Relaxed structures: LaAlO3

In LaAlO3, one La atom in 8 was replaced by Y, Zr or Hf. All runs used one cell of 40 atoms, in which the atoms and the lattice relaxed.

Y substituting for La in LaAlO3 (R-3c), 1 in 8, relaxed in PBEsol:
{"group": "R32", "cell": {"a": 10.689, "c": 12.999}, "sites": [["Al", "6c", 0, 0, 0.2486], ["Al", "18f", 0.0021, 0.5009, 0.7496], ["La", "3b", 0, 0, 0.5], ["La", "9d", 0, 0.4988, 0], ["La", "9e", 0, 0.4996, 0.5], ["O", "9d", 0, 0.272, 0], ["O", "9d", 0, 0.7793, 0], ["O", "9e", 0, 0.2304, 0.5], ["O", "9e", 0, 0.729, 0.5], ["O", "18f", 0.0616, 0.1647, 0.1648], ["O", "18f", 0.0628, 0.8954, 0.6671], ["Y", "3a", 0, 0, 0]]}

Zr substituting for La in LaAlO3 (R-3c), 1 in 8, spin-polarized, relaxed in PBEsol:
40
Lattice="5.3619 -3.0916 -4.3796 -0.0028 -6.1419 4.3467 -5.3358 -3.0798 -4.3558" pbc="T T T"
O 0.142 -7.541 -7.447
Al 2.641 -4.63 -6.556
O 2.431 -6.218 -5.575
La -0.013 -6.182 -5.415
O 1.317 -8.685 -5.271
O -1.332 -4.012 -5.331
Al 0.022 -12.282 -4.346
O 1.353 -11.293 -3.471
O 3.998 -6.645 -3.463
O -1.283 -6.791 -3.424
La -0.045 -9.165 -3.264
O -3.919 -6.739 -3.3
La -2.673 -4.609 -3.265
La 2.699 -4.635 -3.292
O 1.376 -7.008 -3.217
O 0.226 -4.564 -3.233
O -1.303 -2.319 -3.214
O -2.567 -9.102 -3.111
Al -2.648 -10.754 -2.204
Al 0.006 -6.143 -2.148
O -1.415 -5.292 -1.256
O 2.607 -3.187 -1.286
O 1.367 -9.889 -1.168
O -0.207 -7.735 -1.177
La -2.677 -7.637 -1.121
La 2.664 -7.643 -1.123
O 4.008 -5.487 -1.072
La 0.036 -3.173 -1.065
O 1.296 -0.815 -1.096
O 1.321 -5.513 -0.984
O -1.301 -0.953 -1
Al 0.007 -9.222 -0.036
Al -2.628 -4.619 0.006
Al 2.636 -4.625 -0.002
O 3.998 -8.373 0.981
O 1.294 -8.205 0.952
O -2.273 -6.083 1.181
Zr -0.106 -6.595 1.523
Al -0.004 -3.105 2.147
O -0.121 -4.839 2.939
